Relaxed structures: CdZnO2

In CdZnO2, one Zn atom in 9 (site 2 of 3) was replaced by Al, Mn or Fe. All runs used one cell of 36 atoms, in which the atoms and the lattice relaxed.

CdZnO2 (P3m1), relaxed in PBE (Quantum ESPRESSO):
{"group": "P3m1", "cell": {"a": 3.42, "c": 17.219}, "sites": [["Cd", "1a", 0, 0, 0.0084], ["Cd", "1c", "2/3", "1/3", 0.3416], ["Cd", "1c", "2/3", "1/3", 0.8254], ["O", "1a", 0, 0, 0.1374], ["O", "1a", 0, 0, 0.6215], ["O", "1b", "1/3", "2/3", 0.2867], ["O", "1b", "1/3", "2/3", 0.7704], ["O", "1c", "2/3", "1/3", 0.471], ["O", "1c", "2/3", "1/3", 0.9528], ["Zn", "1a", 0, 0, 0.506], ["Zn", "1b", "1/3", "2/3", 0.1726], ["Zn", "1b", "1/3", "2/3", 0.6563]]}

Al substituting for Zn (site 2 of 3) in CdZnO2 (P3m1), 1 in 9, relaxed in PBE (Quantum ESPRESSO):
{"group": "P31m", "cell": {"a": 5.903, "c": 17.248}, "sites": [["Al", "1a", 0, 0, 0.5079], ["Cd", "1a", 0, 0, 0.0089], ["Cd", "2b", "1/3", "2/3", 0.0089], ["Cd", "3c", 0, 0.665, 0.826], ["Cd", "3c", 0, 0.6676, 0.341], ["O", "1a", 0, 0, 0.1383], ["O", "1a", 0, 0, 0.6122], ["O", "2b", "1/3", "2/3", 0.1381], ["O", "2b", "1/3", "2/3", 0.6193], ["O", "3c", 0, 0.3309, 0.7685], ["O", "3c", 0, 0.3347, 0.2875], ["O", "3c", 0, 0.6667, 0.9523], ["O", "3c", 0, 0.7013, 0.4754], ["Zn", "2b", "1/3", "2/3", 0.5057], ["Zn", "3c", 0, 0.3337, 0.1724], ["Zn", "3c", 0, 0.3373, 0.6566]]}

Mn substituting for Zn (site 2 of 3) in CdZnO2 (P3m1), 1 in 9, spin-polarized, relaxed in PBE (Quantum ESPRESSO):
{"group": "P31m", "cell": {"a": 5.939, "c": 17.194}, "sites": [["Cd", "1a", 0, 0, 0.0081], ["Cd", "2b", "1/3", "2/3", 0.0083], ["Cd", "3c", 0, 0.6663, 0.3408], ["Cd", "3c", 0, 0.6664, 0.8255], ["Mn", "1a", 0, 0, 0.5044], ["O", "1a", 0, 0, 0.1378], ["O", "1a", 0, 0, 0.6203], ["O", "2b", "1/3", "2/3", 0.1379], ["O", "2b", "1/3", "2/3", 0.6215], ["O", "3c", 0, 0.3329, 0.7706], ["O", "3c", 0, 0.333, 0.2868], ["O", "3c", 0, 0.6634, 0.4712], ["O", "3c", 0, 0.6666, 0.9532], ["Zn", "2b", "1/3", "2/3", 0.5061], ["Zn", "3c", 0, 0.3332, 0.1722], ["Zn", "3c", 0, 0.335, 0.6569]]}

Fe substituting for Zn (site 2 of 3) in CdZnO2 (P3m1), 1 in 9, spin-polarized, relaxed in PBE (Quantum ESPRESSO):
{"group": "P31m", "cell": {"a": 5.929, "c": 17.242}, "sites": [["Cd", "1a", 0, 0, 0.0086], ["Cd", "2b", "1/3", "2/3", 0.0087], ["Cd", "3c", 0, 0.6659, 0.8263], ["Cd", "3c", 0, 0.6662, 0.3396], ["Fe", "1a", 0, 0, 0.5068], ["O", "1a", 0, 0, 0.138], ["O", "1a", 0, 0, 0.6168], ["O", "2b", "1/3", "2/3", 0.138], ["O", "2b", "1/3", "2/3", 0.6201], ["O", "3c", 0, 0.332, 0.7696], ["O", "3c", 0, 0.3333, 0.2869], ["O", "3c", 0, 0.6666, 0.9528], ["O", "3c", 0, 0.6819, 0.4737], ["Zn", "2b", "1/3", "2/3", 0.5057], ["Zn", "3c", 0, 0.3333, 0.1718], ["Zn", "3c", 0, 0.3406, 0.6576]]}
